Triclinic Cs8Mg4SbAs3I4 from first principles

This crystal was modelled from Cs2CoAsI (Ima2; itself made from Cs2MnSe2 by substitution) by replacing Co by Mg, then replacing 25% of the As by Sb in an ordered pattern.

The geometry is from LDA (VASP, 450 eV cutoff). Values from the machine-learned potential PET-OMAD-S follow a separate relaxation.

Computing times, on virtual CPUs of a shared server
Method | k-points | One run
LDA (VASP) | 3×3×2 | 4.4 min on 4 CPUs
PET-OMAD-S | n/a | under 1 s on 1 CPU
One run is the wall time to compute the 20-atom cell from scratch, at fixed geometry with those k-points, plus any analysis of its bands, orbitals and charges, which differs between methods.

Spin-orbit coupling is left out of the properties listed below, though the crystal holds I. The formation energy's elemental references include the I2 molecule.

The crystal is triclinic (P1). Its primitive cell in extended XYZ format, in Å:
20
Lattice="3.493 -7.5087 -3.9814 -3.507 -7.4198 3.8046 -7.0025 -0.1021 -7.7882" pbc="T T T"
Mg -3.42 -7.571 -5.547
Mg -3.529 -7.474 2.227
Mg -7.11 -7.596 -5.593
Mg 0.029 -7.546 -5.516
Sb -5.287 -5.864 -4.543
As -1.741 -13.389 -0.784
As -8.811 -9.156 -4.607
As -1.703 -9.081 -4.524
I -1.745 -6.042 -7.56
I -1.774 -6.029 0.16
I -5.256 -9.069 -7.542
I -5.258 -8.933 0.193
Cs -5.367 -12.85 -7.362
Cs -1.665 -5.291 -3.399
Cs -5.244 -2.179 -4.66
Cs -1.762 -9.792 -0.806
Cs -5.28 -9.716 -3.399
Cs 1.767 -9.778 -3.36
Cs -5.263 -5.275 -8.551
Cs -5.255 -5.094 -0.671

Property | LDA | PET-OMAD-S
Band gap (eV) | 1.04 | n/a
Formation energy (eV/atom) | −0.941 | −0.858
Volume per atom (Å³) | 40.69 | 42.77
Bulk modulus (GPa) | n/a | 12

In LDA the gap is direct in this ordered cell; the valence edge is mainly As p and Sb p.

At 0 K, PET-OMAD-S finds no imaginary vibration at the zone centre.